Crystal record: AgInPt3O8 (R3m)

The starting structure is that of Ca2Pt3O8 (R-3m), with Ca replaced by equal parts of Ag and In in one ordered arrangement.

How was it computed?
The geometry is from PBEsol (Quantum ESPRESSO, 50 Ry cutoff) under symmetry constraints. Single-point runs followed with the hybrid PBE0@PBE (GPAW) and mBJ (VASP). Values from the machine-learned potential MACE-MPA-0+D3(BJ) follow a separate relaxation.

Computing times, on virtual CPUs of a shared server
Method | k-points | One run
PBEsol (Quantum ESPRESSO) | 5×5×5 | 2.4 min on 6 CPUs
mBJ (VASP) | 5×5×5 | not given
PBE0@PBE (GPAW) | 3×3×3 | not given
MACE-MPA-0+D3(BJ) | n/a | under 1 s on 1 CPU
One run is the wall time to compute the 13-atom cell from scratch, at fixed geometry with those k-points, plus any analysis of its bands, orbitals and charges, which differs between methods.

Spin-orbit coupling is left out of the properties listed below, though the crystal holds Pt.

Where are the atoms?
The crystal is trigonal, R3m (No. 160, hexagonal axes), with a = 6.175 Å, c = 14.965 Å. Its sites are O 3a (0, 0, 0.3977), 3a (0, 0, 0.6034), 9b (0.3585, 0.1793, 0.0726), 9b (0.2874, 0.1437, 0.2587); Ag 3a (0, 0, 0.8622); In 3a (0, 0, 0.1425); Pt 9b (0.0026, 0.5013, 0.0000). In has 6 O at 2.18 to 2.32 Å; Ag has 6 O at 2.24 to 2.47 Å; Pt has 6 O at 2.00 to 2.04 Å.

What does the calculation predict?
Band gap (eV): PBEsol gives 0.72, PBE0@PBE gives 3.19, mBJ gives 1.43
Formation energy (eV/atom): PBEsol gives −0.699, MACE-MPA-0+D3(BJ) gives −0.776
Volume per atom (Å³): PBEsol gives 12.67, MACE-MPA-0+D3(BJ) gives 12.89
Bulk modulus (GPa): MACE-MPA-0+D3(BJ) gives 120
Harmonic-mean electron mass (m_e): PBEsol gives 0.527

In PBEsol the gap is direct; the valence edge is mainly O p and Ag d.

What is known of its stability?
At 0 K, MACE-MPA-0+D3(BJ) finds no imaginary vibration at the zone centre.